Trigonal Cd2BiPTe6 from first principles

This crystal was derived from Cd2SbPTe6 (Cm; itself made from ZnPS3 by substitution) by replacing Sb by Bi.

Structure relaxed by PBE+D3(BJ) in the program VASP.

Computing times, on virtual CPUs of a shared server
Method | k-points | One run
PBE+D3(BJ) (VASP) | 5×5×5 | not given
MS2 (GPAW) | 5×5×5 | 6.6 min on 8 CPUs
HSE06 (VASP) | 3×3×3 | not given
One run is the wall time to compute the 10-atom cell from scratch, at fixed geometry with those k-points, plus any analysis of its bands, orbitals and charges, which differs between methods.

A machine-learned potential finds that this structure, once disturbed, distorts and gains at least 24 meV per atom. The density of states is a broadened average over interpolated bands, and can be 20% or more from the value at the Fermi level itself. The formation energy's elemental references include orthorhombic P.

data_Cd2BiPTe6
_symmetry_space_group_name_H-M 'P31m'
_symmetry_Int_Tables_number 157
_cell_length_a 7.064
_cell_length_b 7.064
_cell_length_c 6.847
_cell_angle_alpha 90
_cell_angle_beta 90
_cell_angle_gamma 120
loop_
_atom_site_label
_atom_site_fract_x
_atom_site_fract_y
_atom_site_fract_z
P1 0 0 0.0994
Cd1 0.3333 0.6667 0.0618
Bi1 0 0 0.6674
Te1 0 0.5728 0.7435
Te2 0 0.3045 0.293

Formation energy (eV/atom): PBE+D3(BJ) gives −0.035
Volume per atom (Å³): PBE+D3(BJ) gives 29.59
Density of states at E_F (states/eV per atom): PBE+D3(BJ) gives 0.46

It has no band gap in PBE+D3(BJ), and the states at the Fermi level are mainly Te p.